Relaxed structures: KBiS2

Films of KBiS2 with (11-20) faces were cut to different thicknesses. Each has the bulk's composition, and bare surfaces. The in-plane lattice was held at the bulk's, and all atoms relaxed.

The (11-20) surface of KBiS2 (R-3m), 6.1 Å film, relaxed in r2SCAN:
12
Lattice="7.7706 -0.0028 0 -2.19 6.8055 0 0 0 17.0896" pbc="T T F"
K 3.885 -0.001 6.276
S 1.03 1.702 6.565
S 4.55 5.101 6.565
Bi -1.095 3.403 6.659
Bi 0 0 8.545
S 5.536 1.838 8.545
K 2.79 3.401 8.545
S 0.044 4.965 8.545
Bi -1.095 3.403 10.43
S 1.03 1.702 10.525
S 4.55 5.101 10.525
K 3.885 -0.001 10.813

The (11-20) surface of KBiS2 (R-3m), 8.2 Å film, relaxed in r2SCAN:
16
Lattice="7.7706 -0.0028 0 -2.19 6.8055 0 0 0 19.1343" pbc="T T F"
K 3.885 -0.001 6.128
S 1.128 1.639 6.549
S 4.453 5.164 6.549
Bi -1.095 3.403 6.641
Bi 0 0 8.179
S 5.505 1.772 8.225
S 0.076 5.031 8.225
K 2.79 3.401 8.568
K 3.885 -0.001 10.566
S 1.171 1.628 10.91
S 4.41 5.175 10.91
Bi -1.095 3.403 10.955
Bi 0 0 12.493
S 5.548 1.761 12.586
S 0.033 5.042 12.586
K 2.79 3.401 13.006

The (11-20) surface of KBiS2 (R-3m), 10.2 Å film, relaxed in r2SCAN:
20
Lattice="7.7706 -0.0028 0 -2.19 6.8055 0 0 0 21.1791" pbc="T T F"
K 3.885 -0.001 6.23
S 1.07 1.654 6.532
S 4.511 5.149 6.532
Bi -1.095 3.403 6.698
Bi 0 0 8.35
S 5.53 1.818 8.438
S 0.05 4.985 8.438
K 2.79 3.401 8.483
K 3.885 -0.001 10.59
S 1.115 1.69 10.59
Bi -1.095 3.403 10.59
S 4.466 5.112 10.59
S 5.53 1.818 12.742
K 2.79 3.401 12.696
S 0.05 4.985 12.742
Bi 0 0 12.829
Bi -1.095 3.403 14.481
S 1.07 1.654 14.647
S 4.511 5.149 14.647
K 3.885 -0.001 14.949

The (11-20) surface of KBiS2 (R-3m), 12.3 Å film, relaxed in r2SCAN:
24
Lattice="7.7706 -0.0028 0 -2.19 6.8055 0 0 0 23.2239" pbc="T T F"
K 3.885 -0.001 6.071
S 1.121 1.642 6.463
S 4.459 5.161 6.463
Bi -1.095 3.403 6.574
Bi 0 0 8.125
S 5.514 1.788 8.192
S 0.066 5.015 8.192
K 2.79 3.401 8.477
K 3.885 -0.001 10.407
S 1.151 1.641 10.735
S 4.43 5.162 10.735
Bi -1.095 3.403 10.787
Bi 0 0 12.437
S 5.525 1.759 12.489
S 0.056 5.044 12.489
K 2.79 3.401 12.817
K 3.885 -0.001 14.747
S 1.161 1.612 15.032
S 4.419 5.19 15.032
Bi -1.095 3.403 15.099
Bi 0 0 16.65
S 5.554 1.758 16.761
S 0.026 5.045 16.761
K 2.79 3.401 17.153
